Relaxed structures: Ba2PbHf3O9

In Ba2PbHf3O9, every Hf atom was replaced by Ti, Zr or Sn. Each began in the structure of Ba2PbHf3O9, and the atoms and the lattice relaxed within its symmetry.

Ba2PbHf3O9 (P4/mmm), unstable to distortion according to a learned potential, relaxed in PBE (GPAW):
{"group": "P4/mmm", "cell": {"a": 4.2, "c": 12.593}, "sites": [["Ba", "2h", 0.5, 0.5, 0.1677], ["Hf", "1a", 0, 0, 0], ["Hf", "2g", 0, 0, 0.3355], ["O", "1b", 0, 0, 0.5], ["O", "2f", 0, 0.5, 0], ["O", "2g", 0, 0, 0.1675], ["O", "4i", 0, 0.5, 0.3347], ["Pb", "1d", 0.5, 0.5, 0.5]]}

Ba2PbTi3O9 (P4/mmm), unstable to distortion according to a learned potential, relaxed in PBE (GPAW):
{"group": "P4/mmm", "cell": {"a": 4.011, "c": 12.017}, "sites": [["Ba", "2h", 0.5, 0.5, 0.1684], ["O", "1b", 0, 0, 0.5], ["O", "2f", 0, 0.5, 0], ["O", "2g", 0, 0, 0.1681], ["O", "4i", 0, 0.5, 0.3368], ["Pb", "1d", 0.5, 0.5, 0.5], ["Ti", "1a", 0, 0, 0], ["Ti", "2g", 0, 0, 0.3366]]}

Ba2PbZr3O9 (P4/mmm), unstable to distortion according to a learned potential, relaxed in PBE (GPAW) (doubtful):
{"group": "P4/mmm", "cell": {"a": 4.21, "c": 12.621}, "sites": [["Ba", "2h", 0.5, 0.5, 0.1678], ["O", "1b", 0, 0, 0.5], ["O", "2f", 0, 0.5, 0], ["O", "2g", 0, 0, 0.1676], ["O", "4i", 0, 0.5, 0.3348], ["Pb", "1d", 0.5, 0.5, 0.5], ["Zr", "1a", 0, 0, 0], ["Zr", "2g", 0, 0, 0.3357]]}

Ba2PbSn3O9 (P4/mmm), unstable to distortion according to a learned potential, relaxed in PBE (GPAW) (doubtful):
{"group": "P4/mmm", "cell": {"a": 4.156, "c": 12.457}, "sites": [["Ba", "2h", 0.5, 0.5, 0.1684], ["O", "1b", 0, 0, 0.5], ["O", "2f", 0, 0.5, 0], ["O", "2g", 0, 0, 0.1679], ["O", "4i", 0, 0.5, 0.3358], ["Pb", "1d", 0.5, 0.5, 0.5], ["Sn", "1a", 0, 0, 0], ["Sn", "2g", 0, 0, 0.3358]]}

Ba2PbTi3O9 (P4/mmm), held on the lattice of Ba2PbHf3O9, relaxed in PBE (GPAW):
{"group": "P4/mmm", "cell": {"a": 4.2, "c": 12.593}, "sites": [["Ba", "2h", 0.5, 0.5, 0.1683], ["O", "1b", 0, 0, 0.5], ["O", "2f", 0, 0.5, 0], ["O", "2g", 0, 0, 0.1683], ["O", "4i", 0, 0.5, 0.3382], ["Pb", "1d", 0.5, 0.5, 0.5], ["Ti", "1a", 0, 0, 0], ["Ti", "2g", 0, 0, 0.3387]]}
